Relaxed structures: Fe

One point defect at a time was put into pure Fe: Fe vacancy; H interstitial; N interstitial. The perfect cell has 32 atoms. Its lattice was held, and the atoms relaxed.

A neutral Fe vacancy in Fe (Im-3m), 32-atom cell, spin-polarized, relaxed in r2SCAN (VASP):
{"group": "Fm-3m", "cell": {"a": 11.459}, "sites": [["Fe", "4b", 0, 0, 0.5], ["Fe", "8c", 0.25, 0.25, 0.25], ["Fe", "24d", 0, 0.25, 0.25], ["Fe", "24e", 0, 0, 0.2566], ["Fe", "32f", 0.1179, 0.1179, 0.1179], ["Fe", "32f", 0.1265, 0.1265, 0.3735]]}

A neutral H interstitial in Fe (Im-3m), 32-atom cell, spin-polarized, relaxed in r2SCAN (VASP):
{"group": "I-42m", "cell": {"a": 8.103, "c": 11.459}, "sites": [["Fe", "8i", 0.1244, 0.1244, 0.5626], ["Fe", "8i", 0.1252, 0.1252, 0.313], ["Fe", "8i", 0.1254, 0.1254, 0.8115], ["Fe", "8i", 0.1305, 0.1305, 0.0653], ["Fe", "16j", 0.1241, 0.3743, 0.6879], ["Fe", "16j", 0.1244, 0.3746, 0.4375], ["H", "2a", 0, 0, 0]]}

A neutral N interstitial in Fe (Im-3m), 32-atom cell, spin-polarized, relaxed in r2SCAN (VASP):
{"group": "I4/mmm", "cell": {"a": 8.103, "c": 11.459}, "sites": [["Fe", "4e", 0, 0, 0.1208], ["Fe", "4e", 0, 0, 0.3457], ["Fe", "8g", 0, 0.5, 0.1223], ["Fe", "8i", 0, 0.2508, 0], ["Fe", "8j", 0, 0.244, 0.5], ["Fe", "16m", 0.25, 0.25, 0.3748], ["Fe", "16n", 0, 0.2549, 0.2461], ["N", "2b", 0, 0, 0.5]]}
